Monoclinic Nb2WMo6 from first principles

The starting structure is a calculated one from the Alexandria database (agm005633792).

PBEsol: plane-wave DFT (VASP), gave the structure
SevenNet-l3i5: machine-learned potential, relaxed for itself

Computing times, on virtual CPUs of a shared Intel Xeon server
Method | k-points | One run
PBEsol (VASP) | 8×8×7 | not given
r2SCAN (Quantum ESPRESSO) | 8×8×7 | 23 min on 16 CPUs
SevenNet-l3i5 | n/a | under 1 s on 1 CPU
One run is the wall time to compute the 9-atom cell from scratch, at fixed geometry with those k-points, plus any analysis of its bands, orbitals and charges, which differs between methods.

The density of states is a broadened average over interpolated bands, and can be 20% or more from the value at the Fermi level itself.

The crystal is monoclinic (C2/m). Its primitive cell in extended XYZ format, in Å:
9
Lattice="6.5204 -2.2308 -0.005 6.5204 2.2308 -0.005 -1.9115 0 4.8871" pbc="T T T"
Nb 0.401 0 2.727
Nb 10.728 0 2.15
Mo 2.681 0 0.556
Mo 8.448 0 4.321
Mo 3.072 0 3.269
Mo 8.057 0 1.608
Mo 5.379 0 1.075
Mo 5.75 0 3.802
W 0 0 0

At 0 K, SevenNet-l3i5 finds no imaginary vibration in a supercell of 72 atoms.

Property | PBEsol | SevenNet-l3i5
Formation energy (eV/atom) | −0.074 | −0.084
Volume per atom (Å³) | 15.79 | 16.40
Bulk modulus (GPa) | n/a | 250
Density of states at E_F (states/eV per atom) | 0.52 | n/a

It has no band gap in PBEsol, and the states at the Fermi level are mainly Mo d.